Relaxed structures: RhCu2

In RhCu2, one Rh atom in 9 was replaced by Fe, Co or Ag. All runs used one cell of 27 atoms, in which the atoms and the lattice relaxed.

RhCu2 (P-3m1), relaxed in r2SCAN:
{"group": "P-3m1", "cell": {"a": 2.615, "c": 6.286}, "sites": [["Cu", "2d", "1/3", "2/3", 0.341], ["Rh", "1a", 0, 0, 0]]}

RhCu2 (P-3m1), relaxed in r2SCAN+rVV10:
{"group": "P-3m1", "cell": {"a": 2.606, "c": 6.258}, "sites": [["Cu", "2d", "1/3", "2/3", 0.6589], ["Rh", "1a", 0, 0, 0]]}

RhCu2 (P-3m1), relaxed in HSE06:
{"group": "P-3m1", "cell": {"a": 2.625, "c": 6.341}, "sites": [["Cu", "2d", "1/3", "2/3", 0.3385], ["Rh", "1a", 0, 0, 0]]}

RhCu2 (P-3m1), relaxed in HSEsol:
{"group": "P-3m1", "cell": {"a": 2.597, "c": 6.265}, "sites": [["Cu", "2d", "1/3", "2/3", 0.6607], ["Rh", "1a", 0, 0, 0]]}

Fe substituting for Rh in RhCu2 (P-3m1), 1 in 9, spin-polarized, relaxed in r2SCAN:
{"group": "R-3m", "cell": {"a": 7.819, "c": 18.881}, "sites": [["Cu", "18h", 0.1105, 0.221, 0.8865], ["Cu", "18h", 0.1107, 0.5553, 0.2199], ["Cu", "18h", 0.111, 0.222, 0.2197], ["Fe", "3a", 0, 0, 0], ["Rh", "6c", 0, 0, 0.3333], ["Rh", "18f", 0, 0.331, 0]]}

Fe substituting for Rh in RhCu2 (P-3m1), 1 in 9, spin-polarized, relaxed in PBEsol:
{"group": "R-3m", "cell": {"a": 7.776, "c": 18.791}, "sites": [["Cu", "18h", 0.1103, 0.2206, 0.8868], ["Cu", "18h", 0.1109, 0.5555, 0.22], ["Cu", "18h", 0.1111, 0.5556, 0.8865], ["Fe", "3a", 0, 0, 0], ["Rh", "6c", 0, 0, 0.3331], ["Rh", "18f", 0, 0.3304, 0]]}

Fe substituting for Rh in RhCu2 (P-3m1), 1 in 9, spin-polarized, relaxed in r2SCAN+rVV10 (doubtful):
{"group": "R-3m", "cell": {"a": 7.791, "c": 18.795}, "sites": [["Cu", "18h", 0.1105, 0.221, 0.8865], ["Cu", "18h", 0.1108, 0.5554, 0.2199], ["Cu", "18h", 0.1111, 0.2222, 0.2197], ["Fe", "3a", 0, 0, 0], ["Rh", "6c", 0, 0, 0.3331], ["Rh", "18f", 0, 0.3308, 0]]}

Fe substituting for Rh in RhCu2 (P-3m1), 1 in 9, spin-polarized, relaxed in HSE06:
{"group": "R-3m", "cell": {"a": 7.872, "c": 19.044}, "sites": [["Cu", "18h", 0.1106, 0.5553, 0.5539], ["Cu", "18h", 0.1108, 0.2216, 0.2202], ["Cu", "18h", 0.1108, 0.5554, 0.2206], ["Fe", "3a", 0, 0, 0], ["Rh", "6c", 0, 0, 0.3332], ["Rh", "18f", 0, 0.3333, 0]]}

Fe substituting for Rh in RhCu2 (P-3m1), 1 in 9, spin-polarized, relaxed in HSEsol:
{"group": "R-3m", "cell": {"a": 7.785, "c": 18.804}, "sites": [["Cu", "18h", 0.1108, 0.2216, 0.22], ["Cu", "18h", 0.1108, 0.5554, 0.2204], ["Cu", "18h", 0.111, 0.5555, 0.5537], ["Fe", "3a", 0, 0, 0], ["Rh", "6c", 0, 0, 0.3333], ["Rh", "18f", 0, 0.333, 0]]}

Co substituting for Rh in RhCu2 (P-3m1), 1 in 9, spin-polarized, relaxed in r2SCAN:
{"group": "R-3m", "cell": {"a": 7.808, "c": 18.882}, "sites": [["Co", "3a", 0, 0, 0], ["Cu", "18h", 0.1104, 0.2208, 0.8868], ["Cu", "18h", 0.1108, 0.5554, 0.2199], ["Cu", "18h", 0.1111, 0.2222, 0.2196], ["Rh", "6c", 0, 0, 0.333], ["Rh", "18f", 0, 0.3311, 0]]}

Co substituting for Rh in RhCu2 (P-3m1), 1 in 9, spin-polarized, relaxed in PBEsol:
{"group": "R-3m", "cell": {"a": 7.765, "c": 18.785}, "sites": [["Co", "3a", 0, 0, 0], ["Cu", "18h", 0.11, 0.22, 0.8871], ["Cu", "18h", 0.1108, 0.5554, 0.2199], ["Cu", "18h", 0.111, 0.2221, 0.2199], ["Rh", "6c", 0, 0, 0.3333], ["Rh", "18f", 0, 0.3305, 0]]}

Co substituting for Rh in RhCu2 (P-3m1), 1 in 9, spin-polarized, relaxed in r2SCAN+rVV10:
{"group": "R-3m", "cell": {"a": 7.78, "c": 18.8}, "sites": [["Co", "3a", 0, 0, 0], ["Cu", "18h", 0.1103, 0.2207, 0.8868], ["Cu", "18h", 0.1108, 0.5554, 0.2198], ["Cu", "18h", 0.1111, 0.2222, 0.2195], ["Rh", "6c", 0, 0, 0.333], ["Rh", "18f", 0, 0.331, 0]]}

Co substituting for Rh in RhCu2 (P-3m1), 1 in 9, spin-polarized, relaxed in HSE06:
{"group": "R-3m", "cell": {"a": 7.831, "c": 19.158}, "sites": [["Co", "3a", 0, 0, 0], ["Cu", "18h", 0.1107, 0.5554, 0.2206], ["Cu", "18h", 0.111, 0.222, 0.2201], ["Cu", "18h", 0.1111, 0.2222, 0.8872], ["Rh", "6c", 0, 0, 0.333], ["Rh", "18f", 0, 0.3323, 0]]}

Co substituting for Rh in RhCu2 (P-3m1), 1 in 9, spin-polarized, relaxed in HSEsol:
{"group": "R-3m", "cell": {"a": 7.749, "c": 18.901}, "sites": [["Co", "3a", 0, 0, 0], ["Cu", "18h", 0.1108, 0.5554, 0.2204], ["Cu", "18h", 0.111, 0.2219, 0.887], ["Cu", "18h", 0.111, 0.222, 0.2199], ["Rh", "6c", 0, 0, 0.333], ["Rh", "18f", 0, 0.332, 0]]}

Ag substituting for Rh in RhCu2 (P-3m1), 1 in 9, relaxed in r2SCAN:
{"group": "R-3m", "cell": {"a": 7.884, "c": 18.846}, "sites": [["Ag", "3a", 0, 0, 0], ["Cu", "18h", 0.107, 0.5535, 0.5532], ["Cu", "18h", 0.1108, 0.2217, 0.2185], ["Cu", "18h", 0.111, 0.222, 0.5535], ["Rh", "6c", 0, 0, 0.3319], ["Rh", "18f", 0, 0.3384, 0]]}

Ag substituting for Rh in RhCu2 (P-3m1), 1 in 9, relaxed in PBEsol:
{"group": "R-3m", "cell": {"a": 7.843, "c": 18.779}, "sites": [["Ag", "3a", 0, 0, 0], ["Cu", "18h", 0.1074, 0.5537, 0.5533], ["Cu", "18h", 0.1109, 0.2218, 0.2187], ["Cu", "18h", 0.111, 0.222, 0.5536], ["Rh", "6c", 0, 0, 0.332], ["Rh", "18f", 0, 0.3381, 0]]}

Ag substituting for Rh in RhCu2 (P-3m1), 1 in 9, relaxed in r2SCAN+rVV10:
{"group": "R-3m", "cell": {"a": 7.854, "c": 18.766}, "sites": [["Ag", "3a", 0, 0, 0], ["Cu", "18h", 0.1073, 0.5536, 0.5532], ["Cu", "18h", 0.1109, 0.2217, 0.2185], ["Cu", "18h", 0.111, 0.222, 0.5535], ["Rh", "6c", 0, 0, 0.332], ["Rh", "18f", 0, 0.3382, 0]]}

Ag substituting for Rh in RhCu2 (P-3m1), 1 in 9, relaxed in HSE06:
{"group": "R-3m", "cell": {"a": 7.928, "c": 19.002}, "sites": [["Ag", "3a", 0, 0, 0], ["Cu", "18h", 0.1063, 0.5532, 0.5541], ["Cu", "18h", 0.1106, 0.2212, 0.2192], ["Cu", "18h", 0.111, 0.2221, 0.5541], ["Rh", "6c", 0, 0, 0.3324], ["Rh", "18f", 0, 0.34, 0]]}

Ag substituting for Rh in RhCu2 (P-3m1), 1 in 9, relaxed in HSEsol:
{"group": "R-3m", "cell": {"a": 7.841, "c": 18.763}, "sites": [["Ag", "3a", 0, 0, 0], ["Cu", "18h", 0.1067, 0.5534, 0.5539], ["Cu", "18h", 0.1106, 0.2212, 0.2191], ["Cu", "18h", 0.111, 0.2221, 0.5539], ["Rh", "6c", 0, 0, 0.3325], ["Rh", "18f", 0, 0.3395, 0]]}
